Relaxed structures: CsSrCO3F

In CsSrCO3F, every Sr atom was replaced by Ca or Ba. Each began in the structure of CsSrCO3F, and the atoms and the lattice relaxed within its symmetry.

CsSrCO3F (P-6m2), relaxed in SCAN+rVV10 (VASP):
{"group": "P-6m2", "cell": {"a": 5.335, "c": 4.912}, "sites": [["C", "1f", "2/3", "1/3", 0.5], ["Cs", "1a", 0, 0, 0], ["F", "1c", "1/3", "2/3", 0], ["O", "3k", 0.3876, 0.1938, 0.5], ["Sr", "1d", "1/3", "2/3", 0.5]]}

CsSrCO3F (P-6m2), relaxed in r2SCAN+D4 (our DFT code):
{"group": "P-6m2", "cell": {"a": 5.35, "c": 4.93}, "sites": [["C", "1f", "2/3", "1/3", 0.5], ["Cs", "1a", 0, 0, 0], ["F", "1c", "1/3", "2/3", 0], ["O", "3k", 0.3887, 0.1943, 0.5], ["Sr", "1d", "1/3", "2/3", 0.5]]}

CsCaCO3F (P-6m2), unstable to distortion according to a learned potential, relaxed in SCAN+rVV10 (VASP):
{"group": "P-6m2", "cell": {"a": 5.185, "c": 4.775}, "sites": [["C", "1f", "2/3", "1/3", 0.5], ["Ca", "1d", "1/3", "2/3", 0.5], ["Cs", "1a", 0, 0, 0], ["F", "1c", "1/3", "2/3", 0], ["O", "3k", 0.3805, 0.1902, 0.5]]}

CsCaCO3F (P-6m2), unstable to distortion according to a learned potential, relaxed in r2SCAN+D4 (our DFT code):
{"group": "P-6m2", "cell": {"a": 5.202, "c": 4.787}, "sites": [["C", "1f", "2/3", "1/3", 0.5], ["Ca", "1d", "1/3", "2/3", 0.5], ["Cs", "1a", 0, 0, 0], ["F", "1c", "1/3", "2/3", 0], ["O", "3k", 0.3817, 0.1908, 0.5]]}

CsBaCO3F (P-6m2), relaxed in SCAN+rVV10 (VASP):
{"group": "P-6m2", "cell": {"a": 5.541, "c": 5.098}, "sites": [["Ba", "1d", "1/3", "2/3", 0.5], ["C", "1f", "2/3", "1/3", 0.5], ["Cs", "1a", 0, 0, 0], ["F", "1c", "1/3", "2/3", 0], ["O", "3k", 0.3972, 0.1986, 0.5]]}

CsBaCO3F (P-6m2), relaxed in r2SCAN+D4 (our DFT code):
{"group": "P-6m2", "cell": {"a": 5.564, "c": 5.131}, "sites": [["Ba", "1d", "1/3", "2/3", 0.5], ["C", "1f", "2/3", "1/3", 0.5], ["Cs", "1a", 0, 0, 0], ["F", "1c", "1/3", "2/3", 0], ["O", "3k", 0.3986, 0.1993, 0.5]]}

CsCaCO3F (P-6m2), held on the lattice of CsSrCO3F, relaxed in r2SCAN (our DFT code):
{"group": "P-6m2", "cell": {"a": 5.364, "c": 4.944}, "sites": [["C", "1f", "2/3", "1/3", 0.5], ["Ca", "1d", "1/3", "2/3", 0.5], ["Cs", "1a", 0, 0, 0], ["F", "1c", "1/3", "2/3", 0], ["O", "3k", 0.3892, 0.1946, 0.5]]}

CsCaCO3F (P-6m2), held on the lattice of CsSrCO3F, relaxed in PBEsol (our DFT code):
{"group": "P-6m2", "cell": {"a": 5.336, "c": 4.894}, "sites": [["C", "1f", "2/3", "1/3", 0.5], ["Ca", "1d", "1/3", "2/3", 0.5], ["Cs", "1a", 0, 0, 0], ["F", "1c", "1/3", "2/3", 0], ["O", "3k", 0.3869, 0.1935, 0.5]]}

CsCaCO3F (P-6m2), held on the lattice of CsSrCO3F, relaxed in SCAN+rVV10 (VASP):
{"group": "P-6m2", "cell": {"a": 5.335, "c": 4.912}, "sites": [["C", "1f", "2/3", "1/3", 0.5], ["Ca", "1d", "1/3", "2/3", 0.5], ["Cs", "1a", 0, 0, 0], ["F", "1c", "1/3", "2/3", 0], ["O", "3k", 0.3874, 0.1937, 0.5]]}

CsCaCO3F (P-6m2), held on the lattice of CsSrCO3F, relaxed in r2SCAN+D4 (our DFT code):
{"group": "P-6m2", "cell": {"a": 5.35, "c": 4.93}, "sites": [["C", "1f", "2/3", "1/3", 0.5], ["Ca", "1d", "1/3", "2/3", 0.5], ["Cs", "1a", 0, 0, 0], ["F", "1c", "1/3", "2/3", 0], ["O", "3k", 0.3885, 0.1943, 0.5]]}
